Relaxed structures: RhO2

Films of RhO2 with (001) faces were cut to different thicknesses. Each has the bulk's composition, and bare surfaces. The in-plane lattice was held at the bulk's, and all atoms relaxed.

The (001) surface of RhO2 (P42/mnm), 4.6 Å film, relaxed in PBEsol (Quantum ESPRESSO):
9
Lattice="4.4765 0 0 0 4.4765 0 0 0 16.0955" pbc="T T F"
O 3.557 0.92 6.487
O 0.92 3.557 6.487
Rh 2.238 2.238 6.583
Rh 0 0 8.048
O 1.36 1.36 8.048
O 3.116 3.116 8.048
Rh 2.238 2.238 9.513
O 3.557 0.92 9.608
O 0.92 3.557 9.608

The (001) surface of RhO2 (P42/mnm), 6.2 Å film, relaxed in PBEsol (Quantum ESPRESSO):
12
Lattice="4.4765 0 0 0 4.4765 0 0 0 17.6432" pbc="T T F"
O 3.542 0.935 6.448
O 0.935 3.542 6.448
Rh 2.238 2.238 6.713
Rh 0 0 7.855
O 1.353 1.353 8.127
O 3.124 3.124 8.127
O 3.591 0.885 9.516
O 0.885 3.591 9.516
Rh 2.238 2.238 9.788
Rh 0 0 10.93
O 1.304 1.304 11.195
O 3.173 3.173 11.195

The (001) surface of RhO2 (P42/mnm), 7.7 Å film, relaxed in PBEsol (Quantum ESPRESSO):
15
Lattice="4.4765 0 0 0 4.4765 0 0 0 19.191" pbc="T T F"
O 3.555 0.921 6.471
O 0.921 3.555 6.471
Rh 2.238 2.238 6.653
Rh 0 0 7.957
O 1.357 1.357 8.086
O 3.12 3.12 8.086
O 3.614 0.863 9.595
Rh 2.238 2.238 9.595
O 0.863 3.614 9.595
O 1.357 1.357 11.105
O 3.12 3.12 11.105
Rh 0 0 11.234
Rh 2.238 2.238 12.538
O 3.555 0.921 12.72
O 0.921 3.555 12.72
